Crystal record: Ag4C4N4TeS3 (Pm)

Ag4C4N4TeS3 was modelled from AgCNS (Pnnm) by replacing 25% of the S by Te in an ordered pattern.

r2SCAN: meta-GGA DFT (VASP), gave the structure
HSE06: hybrid DFT (VASP), at the r2SCAN geometry
PBEsol: plane-wave DFT (VASP), relaxed for itself

Computing times, on virtual CPUs of a shared Intel Xeon server
Method | k-points | One run
r2SCAN (VASP) | 4×2×6 | 4.6 min on 4 CPUs
PBEsol (VASP) | 4×2×6 | 2.7 min on 2 CPUs
TPSS (VASP) | 4×2×6 | 10 min on 2 CPUs
HSE06 (VASP) | 2×1×3 | 1.8 min on 6 CPUs
One run is the wall time to compute the 16-atom cell from scratch, at fixed geometry with those k-points, plus any analysis of its bands, orbitals and charges, which differs between methods.

Spin-orbit coupling is left out of the properties listed below, though the crystal holds Te. The formation energy's elemental references include diamond-cubic C and the S8 molecule.

The crystal is monoclinic (Pm). Its primitive cell in extended XYZ format, in Å:
16
Lattice="7.1219 0.0351 0 0.0576 11.2298 0 0 0 4.3253" pbc="T T T"
C 2.435 9.926 0
C 4.696 1.511 0
C 6.156 7.061 2.163
C 1.102 4.107 2.163
N 1.753 10.875 0
N 5.38 0.559 0
N 5.523 6.074 2.163
N 1.806 5.045 2.163
Te 3.554 8.237 0
S 3.775 2.879 0
S 7.017 8.464 2.163
S 0.168 2.755 2.163
Ag 1.14 1.756 0
Ag 6.002 9.655 0
Ag 4.703 4.031 2.163
Ag 2.229 7.183 2.163

Property | Method and value
Band gap (eV) | r2SCAN gives 2.14, HSE06 gives 2.86, PBEsol gives 1.57
Formation energy (eV/atom) | r2SCAN gives 0.222, PBEsol gives 0.306
Volume per atom (Å³) | r2SCAN gives 21.62, PBEsol gives 21.18
Harmonic-mean electron mass (m_e) | r2SCAN gives 0.838, PBEsol gives 0.608

In r2SCAN the gap is direct; the valence edge is mainly Te p and Ag d; the conduction edge is mainly Ag s and S s. The hybrid M06-SX in the program VASP has no result, as it failed a test of convergence.

At 0 K, the machine-learned potential PET-MAD-S 1.6 finds a vibration that is very soft or unstable. In r2SCAN it is unstable against its elements.